Tetragonal WRh2Al3 from first principles

This crystal was derived from RuRh2Al3 (P4/mmm) by replacing Ru by W.

Method
Structure relaxed by r2SCAN in the program VASP. Also run on that structure: the hybrid HSE06 (VASP). Relaxed separately: PBEsol (VASP) and the machine-learned potential PET-OMat-S.

Computing times, on virtual CPUs of a shared AMD EPYC server
Method | k-points | One run
r2SCAN (VASP) | 13×13×5 | not given
r2SCAN (GPAW) | 13×13×5 | 1.9 min on 6 CPUs
PBEsol (VASP) | 13×13×5 | not given
HLE17 (VASP) | 13×13×5 | not given
LAK (VASP) | 13×13×5 | not given
HSE06 (VASP) | 10×10×4 | not given
RPA@PBEsol (VASP) | n/a | not given
PET-OMat-S | n/a | under 1 s on 1 CPU
One run is the wall time to compute the 6-atom cell from scratch, at fixed geometry with those k-points, plus any analysis of its bands, orbitals and charges, which differs between methods. HSE06 (VASP) takes its exact exchange from every second k-point along each axis. The RPA's time for a cell covers about twenty starts of its program, on the primitive cell and several k-meshes, which count as one run.

A machine-learned potential finds that this structure, once disturbed, distorts and gains at least 8 meV per atom. HSE06 tends to make a metal's bands too wide and its moments too large, so a GGA is often nearer to measurement. The density of states is a broadened average over interpolated bands, and can be 20% or more from the value at the Fermi level itself.

Structure
Tetragonal, P4/mmm (No. 123), with a = 2.932 Å, c = 9.671 Å
Al 1d (1/2, 1/2, 1/2), 2h (1/2, 1/2, 0.189)
W 1a (0, 0, 0)
Rh 2g (0, 0, 0.343)

Stability
At 0 K, PET-OMat-S finds it unstable, with imaginary vibration in a supercell of 24 atoms (down to 52i cm⁻¹). The RPA's numerical error is about 5 meV per atom in a crystal with a clear gap and 15 in one without (40 in a magnetic metal), or at times three times that, so it doesn't resolve smaller differences. In RPA@PBEsol (VASP), at the r2SCAN geometry and so with some strain energy, this crystal's formation energy from the elements is −0.646 eV/atom.

Properties
Method | Formation energy (eV/atom) | Volume per atom (Å³) | Bulk modulus (GPa) | Density of states at E_F (states/eV per atom)
r2SCAN | −0.711 | 13.85 | n/a | 0.55
HSE06 | n/a | n/a | n/a | 0.34
PBEsol | −0.649 | 13.76 | n/a | 0.64
PET-OMat-S | −0.650 | 14.15 | 189 | n/a

It has no band gap in r2SCAN, and the states at the Fermi level are mainly W d and Rh d. It has none in HSE06 either.